Relaxed structures: InAl6P7

One point defect at a time was put into InAl6P7: Al vacancy (site 3 of 6); In-on-Al antisite (site 4 of 6); P vacancy (site 5 of 7). The perfect cell has 42 atoms. Its lattice was held, and the atoms relaxed.

InAl6P7 (Cm), relaxed in PBEsol (VASP):
{"group": "Cm", "cell": {"a": 6.769, "b": 3.908, "c": 22.472, "beta": 95.76}, "sites": [["Al", "2a", 0.0703, 0.5, 0.7107], ["Al", "2a", 0.1433, 0, 0.4297], ["Al", "2a", 0.2163, 0.5, 0.1487], ["Al", "2a", 0.2836, 0, 0.851], ["Al", "2a", 0.3568, 0.5, 0.5702], ["Al", "2a", 0.4298, 0, 0.2893], ["In", "2a", 0.0002, 0, 0.0012], ["P", "2a", 0.0383, 0, 0.1146], ["P", "2a", 0.1055, 0.5, 0.8167], ["P", "2a", 0.1786, 0, 0.5357], ["P", "2a", 0.2516, 0.5, 0.2547], ["P", "2a", 0.3185, 0, 0.9561], ["P", "2a", 0.3921, 0.5, 0.6762], ["P", "2a", 0.4651, 0, 0.3952]]}

A neutral Al vacancy (site 3 of 6) in InAl6P7 (Cm), 42-atom cell, spin-polarized, relaxed in PBEsol (VASP):
41
Lattice="0 -6.769 0 -5.8621 -3.3845 0 1.954 -1.1282 -22.3584" pbc="T T T"
In -1.955 -7.896 -22.332
In -3.909 -4.513 -22.325
In -0.001 -4.512 -22.325
P -1.954 -7.897 -19.797
P -3.908 -4.514 -19.792
P 0.001 -4.512 -19.792
Al -3.907 -6.77 -19.009
Al 0 -6.77 -19.013
Al -1.954 -3.384 -19.013
P -3.908 -6.769 -16.64
P 0 -6.769 -16.646
P -1.954 -3.384 -16.646
Al -3.908 -9.029 -15.851
Al -1.951 -5.639 -15.851
Al -0.003 -2.254 -15.851
P -3.908 -9.033 -13.484
P -1.948 -5.637 -13.484
P -0.006 -2.253 -13.484
Al -1.972 -7.887 -12.672
Al -3.908 -4.532 -12.671
Al 0.017 -4.503 -12.671
P -2.045 -7.845 -10.315
P -3.908 -4.621 -10.314
P 0.094 -4.459 -10.314
Al 0.001 -6.769 -9.631
Al -1.954 -3.386 -9.631
P -3.907 -6.769 -7.327
P 0.001 -6.769 -7.258
P -1.953 -3.385 -7.258
Al -3.907 -9.009 -6.549
Al -1.968 -5.649 -6.549
Al 0.015 -2.265 -6.549
P -3.908 -9.018 -4.146
P -1.961 -5.644 -4.146
P 0.006 -2.26 -4.146
Al -1.953 -7.898 -3.387
Al -3.908 -4.511 -3.387
Al -0.002 -4.513 -3.387
P -1.952 -7.898 -1.013
P -3.909 -4.509 -1.013
P -0.004 -4.514 -1.013

A neutral In-on-Al antisite (site 4 of 6) in InAl6P7 (Cm), 42-atom cell, relaxed in PBEsol (VASP):
42
Lattice="0 -6.769 0 -5.8621 -3.3845 0 1.954 -1.1282 -22.3584" pbc="T T T"
In 1.952 -7.896 -22.351
In -1.955 -7.898 -22.335
In 0.001 -4.512 -22.335
P -1.954 -7.898 -19.804
P -3.908 -4.513 -19.824
P 0.001 -4.513 -19.804
Al -3.907 -6.763 -19.058
Al 0.006 -6.772 -19.058
Al -1.959 -3.388 -19.058
P -3.908 -6.754 -16.694
P 0.013 -6.776 -16.694
P -1.967 -3.392 -16.694
Al -3.908 -9.006 -15.934
Al -1.937 -5.651 -15.933
Al -0.017 -2.266 -15.934
P -3.908 -8.905 -13.579
P -1.85 -5.701 -13.578
P -0.104 -2.317 -13.579
In -3.908 -4.513 -12.751
Al -1.954 -7.897 -12.747
Al 0 -4.513 -12.747
P -1.954 -7.897 -10.373
P 0 -4.512 -10.373
P -3.908 -4.513 -10.237
Al -3.908 -6.787 -9.57
Al -0.016 -6.76 -9.571
Al -1.938 -3.375 -9.57
P -3.908 -6.779 -7.207
P -0.008 -6.764 -7.207
P -1.945 -3.38 -7.207
Al -3.908 -9.031 -6.444
Al -1.958 -5.638 -6.444
Al 0.005 -2.253 -6.444
P -3.909 -9.029 -4.08
P -1.956 -5.64 -4.08
P 0.003 -2.254 -4.08
Al -1.955 -7.898 -3.327
Al -3.907 -4.513 -3.319
Al 0 -4.511 -3.327
P -1.958 -7.899 -0.982
P -3.905 -4.514 -0.976
P 0 -4.509 -0.982

A neutral P vacancy (site 5 of 7) in InAl6P7 (Cm), 42-atom cell, spin-polarized, relaxed in PBEsol (VASP):
41
Lattice="0 -6.769 0 -5.8621 -3.3845 0 1.954 -1.1282 -22.3584" pbc="T T T"
In -1.959 -7.894 -22.284
In -3.902 -4.509 -22.284
In -0.001 -4.52 -22.284
P -1.971 -7.887 -19.725
P -3.887 -4.502 -19.725
P 0.001 -4.536 -19.725
Al -3.937 -6.752 -18.937
Al 0.002 -6.806 -18.935
Al -1.921 -3.368 -18.935
P 0.002 -6.834 -16.544
P -3.961 -6.738 -16.545
P -1.897 -3.353 -16.544
Al -3.906 -9.026 -15.877
Al -1.953 -5.642 -15.877
Al 0.003 -2.258 -15.479
P -3.909 -9.025 -13.528
P -1.955 -5.641 -13.528
Al -1.859 -7.952 -12.889
Al -4.008 -4.57 -12.894
Al -0.001 -4.398 -12.894
P -1.925 -7.914 -10.5
P -3.94 -4.53 -10.503
P -0.001 -4.476 -10.503
Al -3.899 -6.774 -9.703
Al -0.001 -6.755 -9.703
Al -1.967 -3.391 -9.703
P -3.902 -6.773 -7.313
P 0 -6.758 -7.313
P -1.963 -3.39 -7.313
Al -3.908 -9.024 -6.507
Al -1.955 -5.641 -6.507
Al -0.002 -2.255 -6.529
P -3.907 -9.024 -4.119
P -1.954 -5.643 -4.119
P -0.001 -2.256 -4.134
Al -1.952 -7.898 -3.323
Al -3.91 -4.514 -3.333
Al 0 -4.51 -3.333
P -3.909 -4.513 -0.965
P 0 -4.511 -0.965
P -1.953 -7.898 -0.949
